Computed properties of TaRuCoGa (P-43m)

TaRuCoGa was derived from TaRuCoZn (F-43m) by replacing Zn by Ga, then rearranging the Co and Ru atoms into a pattern of space group P-43m.

How was it computed?
Structure relaxed by PBEsol in our DFT code. Also run on that structure: the hybrid HSE06 (our DFT code). Relaxed separately: the machine-learned potential MACE-MPA-0.

Computing times, on virtual CPUs of a shared AMD EPYC server
Method | k-points | One run
PBEsol (our DFT code) | 5×5×5 | 77 s on 1 CPU
r2SCAN (VASP) | 5×5×5 | not given
HSE06 (our DFT code) | 5×5×5 | 78 s on 16 CPUs
HSE03 (our DFT code) | 5×5×5 | 70 s on 16 CPUs
MACE-MPA-0 | n/a | under 1 s on 1 CPU
PBEsol+DMFT (w2dynamics) | 6×6×6 | not given
One run is the wall time to compute the 16-atom cell from scratch, at fixed geometry with those k-points, plus any analysis of its bands, orbitals and charges, which differs between methods. DMFT's k-points and times are for primitive cells, which can have fewer atoms, and one run covers its bands and all the iterations of its loop.

HSE06 tends to make a metal's bands too wide and its moments too large, so a GGA is often nearer to measurement. The density of states is a broadened average over interpolated bands, and can be 20% or more from the value at the Fermi level itself. Bulk TaRuCoGa (P-43m order) was computed with parallel spins. At its relaxed geometry under PBEsol, one antiparallel start ends within 15 meV per magnetic atom, so the true order is left open.

Where are the atoms?
data_TaRuCoGa
_symmetry_space_group_name_H-M 'P-43m'
_symmetry_Int_Tables_number 215
_cell_length_a 6.009
_cell_length_b 6.009
_cell_length_c 6.009
_cell_angle_alpha 90
_cell_angle_beta 90
_cell_angle_gamma 90
loop_
_atom_site_label
_atom_site_fract_x
_atom_site_fract_y
_atom_site_fract_z
Co1 0 0.5 0.5
Ru1 0 0 0
Ga1 0.2574 0.2574 0.2574
Ru2 0 0 0.5
Co2 0.5 0.5 0.5
Ta1 0.2559 0.2559 0.7441

What is known of its stability?
At 0 K, MACE-MPA-0 finds no imaginary vibration at the zone centre. In PBEsol another ordering, of space group P4/nmm, lies 20 meV/atom lower.

What does the calculation predict?
Formation energy (eV/atom): PBEsol gives −0.431, MACE-MPA-0 gives −0.433
Spin moment per atom (μB): PBEsol gives 0.16, HSE06 gives 0.25
Volume per atom (Å³): PBEsol gives 13.56, MACE-MPA-0 gives 14.01
Bulk modulus (GPa): MACE-MPA-0 gives 258
Density of states within 0.4 eV of E_F (states/eV per atom): PBEsol gives 0.53, HSE06 gives 0.20

It has no band gap in PBEsol. It has none in HSE06 or HSE03 either. Dynamical mean-field theory (PBEsol+DMFT in w2dynamics; U = 7.3 eV and J = 0.88 eV on Co d; U = 4.7 eV and J = 0.62 eV on Ru d) describes the paramagnet at 600 K. Such results depend on U and J. The paramagnet is a Fermi liquid. It has a mass enhancement of 1.6 and no large unscreened d moment.